Monoclinic Y4Pb5Ge from first principles

Y4Pb5Ge was built from Y2Ge3 (Immm) by replacing 83.3% of the Ge by Si in an ordered pattern, then replacing Si by Pb.

Method
Structure relaxed by r2SCAN in the program VASP. Also run on that structure: BEEF-vdW (VASP). Relaxed separately: PBEsol (VASP) and the machine-learned potential PET-MAD-S 1.6.

Computing times, on virtual CPUs of a shared Intel Xeon server
Method | k-points | One run
r2SCAN (VASP) | 6×6×5 | not given
r2SCAN (GPAW) | 6×6×5 | 14 min on 8 CPUs
PBEsol (VASP) | 6×6×5 | not given
BEEF-vdW (VASP) | 6×6×5 | not given
PET-MAD-S 1.6 | n/a | under 1 s on 1 CPU
One run is the wall time to compute the 10-atom cell from scratch, at fixed geometry with those k-points, plus any analysis of its bands, orbitals and charges, which differs between methods.

The cell's proportions changed by 26% as it relaxed. A machine-learned potential finds that this structure, once disturbed, distorts and gains at least 23 meV per atom. BEEF-vdW is a GGA with nonlocal correlation for dispersion forces, fitted with surface chemistry in mind. The density of states is a broadened average over interpolated bands, and can be 20% or more from the value at the Fermi level itself.

Properties
Property | Method and value
Formation energy (eV/atom) | r2SCAN gives −0.565, PBEsol gives −0.485, PET-MAD-S 1.6 gives −0.558
Volume per atom (Å³) | r2SCAN gives 28.31, PBEsol gives 27.33, PET-MAD-S 1.6 gives 28.25
Bulk modulus (GPa) | PET-MAD-S 1.6 gives 55
Density of states at E_F (states/eV per atom) | r2SCAN gives 0.45, PBEsol gives 0.50, BEEF-vdW gives 0.52

It has no band gap in r2SCAN, and the states at the Fermi level are mainly Y d and Pb p.

Stability
At 0 K, PET-MAD-S 1.6 finds it unstable, with imaginary vibration at the zone centre (down to 30i cm⁻¹).

Structure
data_Y4Pb5Ge
_symmetry_space_group_name_H-M 'C2/m'
_symmetry_Int_Tables_number 12
_cell_length_a 8.831
_cell_length_b 8.867
_cell_length_c 8.124
_cell_angle_alpha 90
_cell_angle_beta 117.14
_cell_angle_gamma 90
loop_
_atom_site_label
_atom_site_fract_x
_atom_site_fract_y
_atom_site_fract_z
Pb1 0 0 0.5
Ge1 0 0 0
Pb2 0.3033 0 0.3799
Pb3 0.7042 0 0.0847
Y1 0.0113 0.2608 0.2443